Relaxed structures: Li2VNbO6

In Li2VNbO6, every Li atom was replaced by Na, K or Ag. Each began in the structure of Li2VNbO6, and the atoms and the lattice relaxed within its symmetry.

Li2VNbO6 (Fm-3m), unstable to distortion according to a learned potential, relaxed in rSCAN (VASP):
{"group": "Fm-3m", "cell": {"a": 7.66}, "sites": [["Li", "8c", 0.25, 0.25, 0.25], ["Nb", "4a", 0, 0, 0], ["O", "24e", 0, 0, 0.2581], ["V", "4b", 0, 0, 0.5]]}

Na2VNbO6 (Fm-3m), unstable to distortion according to a learned potential, relaxed in rSCAN (VASP):
{"group": "Fm-3m", "cell": {"a": 7.694}, "sites": [["Na", "8c", 0.25, 0.25, 0.25], ["Nb", "4a", 0, 0, 0], ["O", "24e", 0, 0, 0.258], ["V", "4b", 0, 0, 0.5]]}

K2VNbO6 (Fm-3m), unstable to distortion according to a learned potential, relaxed in r2SCAN (VASP):
{"group": "Fm-3m", "cell": {"a": 7.787}, "sites": [["K", "8c", 0.25, 0.25, 0.25], ["Nb", "4a", 0, 0, 0], ["O", "24e", 0, 0, 0.2567], ["V", "4b", 0, 0, 0.5]]}

K2VNbO6 (Fm-3m), unstable to distortion according to a learned potential, relaxed in rSCAN (VASP):
{"group": "Fm-3m", "cell": {"a": 7.814}, "sites": [["K", "8c", 0.25, 0.25, 0.25], ["Nb", "4a", 0, 0, 0], ["O", "24e", 0, 0, 0.2578], ["V", "4b", 0, 0, 0.5]]}

Ag2VNbO6 (Fm-3m), unstable to distortion according to a learned potential, relaxed in rSCAN (VASP):
{"group": "Fm-3m", "cell": {"a": 7.741}, "sites": [["Ag", "8c", 0.25, 0.25, 0.25], ["Nb", "4a", 0, 0, 0], ["O", "24e", 0, 0, 0.2581], ["V", "4b", 0, 0, 0.5]]}
